Relaxed structures: Mg2CdZnS4

In Mg2CdZnS4, a fraction x of the Cd atoms was replaced by Hg. Every composition used one cell of 16 atoms with 2 of these sites, and the atoms and the lattice relaxed.

Mg2HgZnS4 (Pm), relaxed in PBEsol (VASP):
{"group": "Pm", "cell": {"a": 6.868, "b": 3.981, "c": 6.941, "beta": 109.77}, "sites": [["Hg", "1b", 0.4959, 0.5, 0.4933], ["Mg", "1a", 0.9955, 0, 0.498], ["Mg", "1b", 0.9982, 0.5, 0.001], ["S", "1a", 0.3714, 0, 0.6453], ["S", "1a", 0.8671, 0, 0.1235], ["S", "1b", 0.3804, 0.5, 0.1063], ["S", "1b", 0.8873, 0.5, 0.6307], ["Zn", "1a", 0.5042, 0, 0.0018]]}
